Relaxed structures: Mg3CdZn2O6

In Mg3CdZn2O6, one Mg atom in 12 (site 2 of 2) was replaced by Cu, Y or La. All runs used one cell of 48 atoms, in which the atoms and the lattice relaxed.

Mg3CdZn2O6 (P-4m2), relaxed in r2SCAN:
{"group": "P-4m2", "cell": {"a": 3.275, "c": 13.971}, "sites": [["Cd", "1c", 0.5, 0.5, 0.5], ["Mg", "1a", 0, 0, 0], ["Mg", "2f", 0.5, 0.5, 0.1598], ["O", "2g", 0, 0.5, 0.0799], ["O", "2g", 0, 0.5, 0.3968], ["O", "2g", 0, 0.5, 0.7622], ["Zn", "2e", 0, 0, 0.3176]]}

Mg3CdZn2O6 (P-4m2), relaxed in PBEsol:
{"group": "P-4m2", "cell": {"a": 3.28, "c": 13.937}, "sites": [["Cd", "1c", 0.5, 0.5, 0.5], ["Mg", "1a", 0, 0, 0], ["Mg", "2f", 0.5, 0.5, 0.1607], ["O", "2g", 0, 0.5, 0.0803], ["O", "2g", 0, 0.5, 0.3974], ["O", "2g", 0, 0.5, 0.7609], ["Zn", "2e", 0, 0, 0.3185]]}

Mg3CdZn2O6 (P-4m2), relaxed in r2SCAN+rVV10:
{"group": "P-4m2", "cell": {"a": 3.266, "c": 13.945}, "sites": [["Cd", "1c", 0.5, 0.5, 0.5], ["Mg", "1a", 0, 0, 0], ["Mg", "2f", 0.5, 0.5, 0.1599], ["O", "2g", 0, 0.5, 0.0799], ["O", "2g", 0, 0.5, 0.3968], ["O", "2g", 0, 0.5, 0.7621], ["Zn", "2e", 0, 0, 0.3177]]}

Mg3CdZn2O6 (P-4m2), relaxed in HISS:
{"group": "P-4m2", "cell": {"a": 3.269, "c": 13.884}, "sites": [["Cd", "1c", 0.5, 0.5, 0.5], ["Mg", "1a", 0, 0, 0], ["Mg", "2f", 0.5, 0.5, 0.16], ["O", "2g", 0, 0.5, 0.08], ["O", "2g", 0, 0.5, 0.3981], ["O", "2g", 0, 0.5, 0.7615], ["Zn", "2e", 0, 0, 0.3182]]}

Mg3CdZn2O6 (P-4m2), relaxed in HSE06:
{"group": "P-4m2", "cell": {"a": 3.284, "c": 13.955}, "sites": [["Cd", "1c", 0.5, 0.5, 0.5], ["Mg", "1a", 0, 0, 0], ["Mg", "2f", 0.5, 0.5, 0.1593], ["O", "2g", 0, 0.5, 0.0796], ["O", "2g", 0, 0.5, 0.3976], ["O", "2g", 0, 0.5, 0.7627], ["Zn", "2e", 0, 0, 0.3176]]}

Cu substituting for Mg (site 2 of 2) in Mg3CdZn2O6 (P-4m2), 1 in 12, spin-polarized, relaxed in r2SCAN:
{"group": "I-4m2", "cell": {"a": 6.598, "c": 27.487}, "sites": [["Cd", "8h", 0.2489, 0.2511, 0.75], ["Cu", "2a", 0, 0, 0], ["Mg", "2b", 0, 0, 0.5], ["Mg", "4f", 0, 0.5, 0.5024], ["Mg", "16j", 0.2482, 0.2501, 0.0789], ["O", "8i", 0, 0.2477, 0.5404], ["O", "8i", 0, 0.2484, 0.882], ["O", "8i", 0, 0.2495, 0.1983], ["O", "8i", 0, 0.2503, 0.6976], ["O", "8i", 0, 0.252, 0.3817], ["O", "8i", 0, 0.2558, 0.038], ["Zn", "4e", 0, 0, 0.1585], ["Zn", "4e", 0, 0, 0.3423], ["Zn", "4f", 0, 0.5, 0.1588], ["Zn", "4f", 0, 0.5, 0.6576]]}

Cu substituting for Mg (site 2 of 2) in Mg3CdZn2O6 (P-4m2), 1 in 12, spin-polarized, relaxed in PBEsol:
{"group": "I-4m2", "cell": {"a": 6.603, "c": 27.443}, "sites": [["Cd", "8h", 0.249, 0.251, 0.75], ["Cu", "2a", 0, 0, 0], ["Mg", "2b", 0, 0, 0.5], ["Mg", "4f", 0, 0.5, 0.5024], ["Mg", "16j", 0.2483, 0.2496, 0.0794], ["O", "8i", 0, 0.2478, 0.5406], ["O", "8i", 0, 0.2486, 0.8812], ["O", "8i", 0, 0.2497, 0.1986], ["O", "8i", 0, 0.25, 0.6979], ["O", "8i", 0, 0.252, 0.3812], ["O", "8i", 0, 0.2551, 0.0382], ["Zn", "4e", 0, 0, 0.159], ["Zn", "4e", 0, 0, 0.3419], ["Zn", "4f", 0, 0.5, 0.1592], ["Zn", "4f", 0, 0.5, 0.6582]]}

Cu substituting for Mg (site 2 of 2) in Mg3CdZn2O6 (P-4m2), 1 in 12, spin-polarized, relaxed in r2SCAN+rVV10:
{"group": "I-4m2", "cell": {"a": 6.582, "c": 27.392}, "sites": [["Cd", "8h", 0.2488, 0.2512, 0.75], ["Cu", "2a", 0, 0, 0], ["Mg", "2b", 0, 0, 0.5], ["Mg", "4f", 0, 0.5, 0.5025], ["Mg", "16j", 0.248, 0.2502, 0.079], ["O", "8i", 0, 0.2476, 0.5405], ["O", "8i", 0, 0.2483, 0.882], ["O", "8i", 0, 0.2494, 0.1984], ["O", "8i", 0, 0.2503, 0.6975], ["O", "8i", 0, 0.2521, 0.3816], ["O", "8i", 0, 0.2559, 0.0379], ["Zn", "4e", 0, 0, 0.1586], ["Zn", "4e", 0, 0, 0.3423], ["Zn", "4f", 0, 0.5, 0.1589], ["Zn", "4f", 0, 0.5, 0.6576]]}

Cu substituting for Mg (site 2 of 2) in Mg3CdZn2O6 (P-4m2), 1 in 12, spin-polarized, relaxed in HISS:
{"group": "I-4m2", "cell": {"a": 6.575, "c": 27.393}, "sites": [["Cd", "8h", 0.2491, 0.2509, 0.75], ["Cu", "2a", 0, 0, 0], ["Mg", "2b", 0, 0, 0.5], ["Mg", "4f", 0, 0.5, 0.502], ["Mg", "16j", 0.2483, 0.2504, 0.0792], ["O", "8i", 0, 0.248, 0.5404], ["O", "8i", 0, 0.2485, 0.8816], ["O", "8i", 0, 0.2495, 0.199], ["O", "8i", 0, 0.2504, 0.6984], ["O", "8i", 0, 0.2517, 0.3812], ["O", "8i", 0, 0.2545, 0.0381], ["Zn", "4e", 0, 0, 0.1588], ["Zn", "4e", 0, 0, 0.3418], ["Zn", "4f", 0, 0.5, 0.1592], ["Zn", "4f", 0, 0.5, 0.6581]]}

Cu substituting for Mg (site 2 of 2) in Mg3CdZn2O6 (P-4m2), 1 in 12, spin-polarized, relaxed in HSE06:
{"group": "I-4m2", "cell": {"a": 6.609, "c": 27.523}, "sites": [["Cd", "8h", 0.2491, 0.2509, 0.75], ["Cu", "2a", 0, 0, 0], ["Mg", "2b", 0, 0, 0.5], ["Mg", "4f", 0, 0.5, 0.5021], ["Mg", "16j", 0.2483, 0.2504, 0.0788], ["O", "8i", 0, 0.2479, 0.5402], ["O", "8i", 0, 0.2485, 0.8822], ["O", "8i", 0, 0.2495, 0.1988], ["O", "8i", 0, 0.2504, 0.6981], ["O", "8i", 0, 0.2518, 0.3818], ["O", "8i", 0, 0.2551, 0.038], ["Zn", "4e", 0, 0, 0.1585], ["Zn", "4e", 0, 0, 0.3421], ["Zn", "4f", 0, 0.5, 0.1588], ["Zn", "4f", 0, 0.5, 0.6577]]}

Y substituting for Mg (site 2 of 2) in Mg3CdZn2O6 (P-4m2), 1 in 12, relaxed in r2SCAN:
{"group": "I-4m2", "cell": {"a": 6.669, "c": 27.625}, "sites": [["Cd", "8h", 0.2498, 0.2502, 0.75], ["Mg", "2b", 0, 0, 0.5], ["Mg", "4f", 0, 0.5, 0.5009], ["Mg", "16j", 0.2437, 0.2437, 0.4168], ["O", "8i", 0, 0.2472, 0.3792], ["O", "8i", 0, 0.2477, 0.1976], ["O", "8i", 0, 0.2489, 0.8831], ["O", "8i", 0, 0.2497, 0.5399], ["O", "8i", 0, 0.2539, 0.6977], ["O", "8i", 0, 0.2651, 0.0428], ["Y", "2a", 0, 0, 0], ["Zn", "4e", 0, 0, 0.1594], ["Zn", "4e", 0, 0, 0.3376], ["Zn", "4f", 0, 0.5, 0.1611], ["Zn", "4f", 0, 0.5, 0.6593]]}

Y substituting for Mg (site 2 of 2) in Mg3CdZn2O6 (P-4m2), 1 in 12, relaxed in PBEsol:
{"group": "I-4m2", "cell": {"a": 6.674, "c": 27.563}, "sites": [["Cd", "8h", 0.2498, 0.2502, 0.75], ["Mg", "2b", 0, 0, 0.5], ["Mg", "4f", 0, 0.5, 0.5009], ["Mg", "16j", 0.2438, 0.2441, 0.5836], ["O", "8i", 0, 0.2477, 0.3786], ["O", "8i", 0, 0.2479, 0.1981], ["O", "8i", 0, 0.2488, 0.8822], ["O", "8i", 0, 0.2497, 0.5401], ["O", "8i", 0, 0.2536, 0.6981], ["O", "8i", 0, 0.2637, 0.0429], ["Y", "2a", 0, 0, 0], ["Zn", "4e", 0, 0, 0.1599], ["Zn", "4e", 0, 0, 0.3373], ["Zn", "4f", 0, 0.5, 0.1616], ["Zn", "4f", 0, 0.5, 0.6597]]}

Y substituting for Mg (site 2 of 2) in Mg3CdZn2O6 (P-4m2), 1 in 12, relaxed in r2SCAN+rVV10:
{"group": "I-4m2", "cell": {"a": 6.656, "c": 27.503}, "sites": [["Cd", "8h", 0.2498, 0.2502, 0.75], ["Mg", "2b", 0, 0, 0.5], ["Mg", "4f", 0, 0.5, 0.501], ["Mg", "16j", 0.2434, 0.2437, 0.4167], ["O", "8i", 0, 0.2473, 0.379], ["O", "8i", 0, 0.2476, 0.1977], ["O", "8i", 0, 0.2487, 0.8831], ["O", "8i", 0, 0.2496, 0.54], ["O", "8i", 0, 0.2542, 0.6977], ["O", "8i", 0, 0.2654, 0.0429], ["Y", "2a", 0, 0, 0], ["Zn", "4e", 0, 0, 0.1594], ["Zn", "4e", 0, 0, 0.3374], ["Zn", "4f", 0, 0.5, 0.1612], ["Zn", "4f", 0, 0.5, 0.6591]]}

La substituting for Mg (site 2 of 2) in Mg3CdZn2O6 (P-4m2), 1 in 12, relaxed in r2SCAN:
{"group": "I-4m2", "cell": {"a": 6.709, "c": 27.538}, "sites": [["Cd", "8h", 0.2498, 0.2502, 0.25], ["La", "2a", 0, 0, 0], ["Mg", "2b", 0, 0, 0.5], ["Mg", "4f", 0, 0.5, 0.5006], ["Mg", "16j", 0.2409, 0.2424, 0.4155], ["O", "8i", 0, 0.2445, 0.3773], ["O", "8i", 0, 0.247, 0.1976], ["O", "8i", 0, 0.2488, 0.8832], ["O", "8i", 0, 0.2497, 0.5402], ["O", "8i", 0, 0.2559, 0.6981], ["O", "8i", 0, 0.2769, 0.0459], ["Zn", "4e", 0, 0, 0.1593], ["Zn", "4e", 0, 0, 0.3359], ["Zn", "4f", 0, 0.5, 0.1616], ["Zn", "4f", 0, 0.5, 0.6593]]}

La substituting for Mg (site 2 of 2) in Mg3CdZn2O6 (P-4m2), 1 in 12, relaxed in PBEsol:
{"group": "I-4m2", "cell": {"a": 6.712, "c": 27.475}, "sites": [["Cd", "8h", 0.2499, 0.2501, 0.25], ["La", "2a", 0, 0, 0], ["Mg", "2b", 0, 0, 0.5], ["Mg", "4f", 0, 0.5, 0.5007], ["Mg", "16j", 0.2412, 0.2425, 0.4151], ["O", "8i", 0, 0.2451, 0.3767], ["O", "8i", 0, 0.247, 0.1981], ["O", "8i", 0, 0.2488, 0.8824], ["O", "8i", 0, 0.2497, 0.5404], ["O", "8i", 0, 0.2557, 0.6985], ["O", "8i", 0, 0.2755, 0.0458], ["Zn", "4e", 0, 0, 0.1598], ["Zn", "4e", 0, 0, 0.3356], ["Zn", "4f", 0, 0.5, 0.1621], ["Zn", "4f", 0, 0.5, 0.6597]]}

La substituting for Mg (site 2 of 2) in Mg3CdZn2O6 (P-4m2), 1 in 12, relaxed in r2SCAN+rVV10:
{"group": "I-4m2", "cell": {"a": 6.699, "c": 27.376}, "sites": [["Cd", "8h", 0.2499, 0.2501, 0.25], ["La", "2a", 0, 0, 0], ["Mg", "2b", 0, 0, 0.5], ["Mg", "4f", 0, 0.5, 0.5007], ["Mg", "16j", 0.2405, 0.2424, 0.4154], ["O", "8i", 0, 0.2444, 0.3771], ["O", "8i", 0, 0.2467, 0.1976], ["O", "8i", 0, 0.2487, 0.8834], ["O", "8i", 0, 0.2496, 0.5402], ["O", "8i", 0, 0.2564, 0.698], ["O", "8i", 0, 0.2773, 0.046], ["Zn", "4e", 0, 0, 0.1592], ["Zn", "4e", 0, 0, 0.3357], ["Zn", "4f", 0, 0.5, 0.1616], ["Zn", "4f", 0, 0.5, 0.6591]]}
